Relaxed structures: MgHf2In3

Films of MgHf2In3 with (110) faces were cut to different thicknesses. Each has the bulk's composition, and bare surfaces. The in-plane lattice was held at the bulk's, and all atoms relaxed.

The (110) surface of MgHf2In3 (P4/mmm), 4.4 Å film, relaxed in r2SCAN (VASP):
12
Lattice="13.2581 0 0 0 4.4209 0 0 0 15.1972" pbc="T T F"
In 2.273 0 6.427
In 6.629 0 6.386
In 10.986 0 6.427
Mg 0 2.21 6.417
Hf 4.456 2.21 6.587
Hf 8.803 2.21 6.587
Hf 4.456 0 8.61
Hf 8.803 0 8.61
Mg 0 0 8.78
In 2.273 2.21 8.77
In 6.629 2.21 8.811
In 10.986 2.21 8.77

The (110) surface of MgHf2In3 (P4/mmm), 4.4 Å film, relaxed in PBEsol (Quantum ESPRESSO):
12
Lattice="13.1469 0 0 0 4.3983 0 0 0 15.1972" pbc="T T F"
In 2.255 0 6.42
In 6.573 0 6.386
In 10.892 0 6.42
Mg 0 2.199 6.394
Hf 4.419 2.199 6.599
Hf 8.728 2.199 6.599
Hf 4.419 0 8.599
Hf 8.728 0 8.599
Mg 0 0 8.803
In 2.255 2.199 8.777
In 6.573 2.199 8.811
In 10.892 2.199 8.777

The (110) surface of MgHf2In3 (P4/mmm), 6.6 Å film, relaxed in r2SCAN (VASP):
18
Lattice="13.2581 0 0 0 4.4209 0 0 0 17.3944" pbc="T T F"
In 6.629 0 6.329
In 2.261 0 6.351
In 10.997 0 6.351
Mg 0 2.21 6.372
Hf 4.472 2.21 6.595
Hf 8.786 2.21 6.595
Mg 0 0 8.697
Hf 4.45 0 8.697
Hf 8.808 0 8.697
In 2.237 2.21 8.697
In 6.629 2.21 8.697
In 11.021 2.21 8.697
Hf 4.472 2.21 10.8
Hf 8.786 2.21 10.8
In 2.261 0 11.043
In 10.997 0 11.043
Mg 0 2.21 11.022
In 6.629 0 11.066

The (110) surface of MgHf2In3 (P4/mmm), 6.6 Å film, relaxed in PBEsol (Quantum ESPRESSO):
18
Lattice="13.1469 0 0 0 4.3983 0 0 0 17.3944" pbc="T T F"
Mg 0 2.199 6.341
In 2.243 0 6.352
In 6.573 0 6.362
In 10.904 0 6.352
Hf 4.432 2.199 6.625
Hf 8.714 2.199 6.625
Mg 0 0 8.697
Hf 4.396 0 8.697
Hf 8.751 0 8.697
In 2.201 2.199 8.697
In 6.573 2.199 8.697
In 10.946 2.199 8.697
Hf 4.432 2.199 10.769
Hf 8.714 2.199 10.769
In 2.243 0 11.043
In 6.573 0 11.032
In 10.904 0 11.043
Mg 0 2.199 11.053

The (110) surface of MgHf2In3 (P4/mmm), 8.8 Å film, relaxed in r2SCAN (VASP):
24
Lattice="13.2581 0 0 0 4.4209 0 0 0 19.5916" pbc="T T F"
In 2.298 0 6.337
In 10.96 0 6.337
In 6.629 0 6.365
Mg 0 2.21 6.39
Hf 4.443 2.21 6.607
Hf 8.815 2.21 6.607
Mg 0 0 8.671
Hf 4.467 0 8.709
Hf 8.791 0 8.709
In 2.213 2.21 8.658
In 6.629 2.21 8.682
In 11.045 2.21 8.658
In 2.213 0 10.934
In 6.629 0 10.909
In 11.045 0 10.934
Mg 0 2.21 10.92
Hf 4.467 2.21 10.883
Hf 8.791 2.21 10.883
Hf 4.443 0 12.985
Hf 8.815 0 12.985
Mg 0 0 13.202
In 6.629 2.21 13.227
In 2.298 2.21 13.254
In 10.96 2.21 13.254

The (110) surface of MgHf2In3 (P4/mmm), 8.8 Å film, relaxed in PBEsol (Quantum ESPRESSO):
24
Lattice="13.1469 0 0 0 4.3983 0 0 0 19.5916" pbc="T T F"
In 2.282 0 6.344
In 10.865 0 6.344
In 6.573 0 6.396
Mg 0 2.199 6.369
Hf 4.404 2.199 6.632
Hf 8.743 2.199 6.632
Mg 0 0 8.663
Hf 4.424 0 8.718
Hf 8.723 0 8.718
In 2.19 2.199 8.664
In 6.573 2.199 8.693
In 10.957 2.199 8.664
In 2.19 0 10.927
In 6.573 0 10.899
In 10.957 0 10.927
Mg 0 2.199 10.929
Hf 4.424 2.199 10.874
Hf 8.723 2.199 10.874
Hf 4.404 0 12.96
Hf 8.743 0 12.96
Mg 0 0 13.223
In 2.282 2.199 13.248
In 6.573 2.199 13.196
In 10.865 2.199 13.248
